Relaxed structures: La2Ru4ZnGe3

In La2Ru4ZnGe3, every Ge atom was replaced by Si or Sn. Each began in the structure of La2Ru4ZnGe3, and the atoms and the lattice relaxed within its symmetry.

La2Ru4ZnGe3 (P-4m2), relaxed in r2SCAN+SOC:
{"group": "P-4m2", "cell": {"a": 4.354, "c": 9.807}, "sites": [["Ge", "1d", 0, 0, 0.5], ["Ge", "2g", 0, 0.5, 0.8792], ["La", "2g", 0, 0.5, 0.2393], ["Ru", "1a", 0, 0, 0], ["Ru", "1b", 0.5, 0.5, 0], ["Ru", "2g", 0, 0.5, 0.624], ["Zn", "1c", 0.5, 0.5, 0.5]]}

La2Ru4ZnSi3 (P-4m2), relaxed in PBEsol:
{"group": "P-4m2", "cell": {"a": 4.244, "c": 9.637}, "sites": [["La", "2g", 0, 0.5, 0.2426], ["Ru", "1a", 0, 0, 0], ["Ru", "1b", 0.5, 0.5, 0], ["Ru", "2g", 0, 0.5, 0.6299], ["Si", "1d", 0, 0, 0.5], ["Si", "2g", 0, 0.5, 0.884], ["Zn", "1c", 0.5, 0.5, 0.5]]}

La2Ru4ZnSi3 (P-4m2), relaxed in r2SCAN+SOC:
{"group": "P-4m2", "cell": {"a": 4.281, "c": 9.684}, "sites": [["La", "2g", 0, 0.5, 0.2418], ["Ru", "1a", 0, 0, 0], ["Ru", "1b", 0.5, 0.5, 0], ["Ru", "2g", 0, 0.5, 0.6287], ["Si", "1d", 0, 0, 0.5], ["Si", "2g", 0, 0.5, 0.8851], ["Zn", "1c", 0.5, 0.5, 0.5]]}

La2Ru4ZnSn3 (P-4m2), unstable to distortion according to a learned potential, relaxed in PBEsol:
{"group": "P-4m2", "cell": {"a": 4.522, "c": 10.175}, "sites": [["La", "2g", 0, 0.5, 0.2348], ["Ru", "1a", 0, 0, 0], ["Ru", "1b", 0.5, 0.5, 0], ["Ru", "2g", 0, 0.5, 0.6179], ["Sn", "1d", 0, 0, 0.5], ["Sn", "2g", 0, 0.5, 0.8717], ["Zn", "1c", 0.5, 0.5, 0.5]]}

La2Ru4ZnSn3 (P-4m2), unstable to distortion according to a learned potential, relaxed in r2SCAN+SOC:
{"group": "P-4m2", "cell": {"a": 4.576, "c": 10.176}, "sites": [["La", "2g", 0, 0.5, 0.2335], ["Ru", "1a", 0, 0, 0], ["Ru", "1b", 0.5, 0.5, 0], ["Ru", "2g", 0, 0.5, 0.6163], ["Sn", "1d", 0, 0, 0.5], ["Sn", "2g", 0, 0.5, 0.8724], ["Zn", "1c", 0.5, 0.5, 0.5]]}

La2Ru4ZnSn3 (P-4m2), held on the lattice of La2Ru4ZnGe3, relaxed in r2SCAN:
{"group": "P-4m2", "cell": {"a": 4.353, "c": 9.81}, "sites": [["La", "2g", 0, 0.5, 0.2389], ["Ru", "1a", 0, 0, 0], ["Ru", "1b", 0.5, 0.5, 0], ["Ru", "2g", 0, 0.5, 0.6173], ["Sn", "1d", 0, 0, 0.5], ["Sn", "2g", 0, 0.5, 0.8692], ["Zn", "1c", 0.5, 0.5, 0.5]]}

La2Ru4ZnSn3 (P-4m2), held on the lattice of La2Ru4ZnGe3, relaxed in PBEsol:
{"group": "P-4m2", "cell": {"a": 4.308, "c": 9.793}, "sites": [["La", "2g", 0, 0.5, 0.2405], ["Ru", "1a", 0, 0, 0], ["Ru", "1b", 0.5, 0.5, 0], ["Ru", "2g", 0, 0.5, 0.6185], ["Sn", "1d", 0, 0, 0.5], ["Sn", "2g", 0, 0.5, 0.8684], ["Zn", "1c", 0.5, 0.5, 0.5]]}

La2Ru4ZnSn3 (P-4m2), held on the lattice of La2Ru4ZnGe3, relaxed in r2SCAN+SOC:
{"group": "P-4m2", "cell": {"a": 4.354, "c": 9.806}, "sites": [["La", "2g", 0, 0.5, 0.2389], ["Ru", "1a", 0, 0, 0], ["Ru", "1b", 0.5, 0.5, 0], ["Ru", "2g", 0, 0.5, 0.6172], ["Sn", "1d", 0, 0, 0.5], ["Sn", "2g", 0, 0.5, 0.8693], ["Zn", "1c", 0.5, 0.5, 0.5]]}
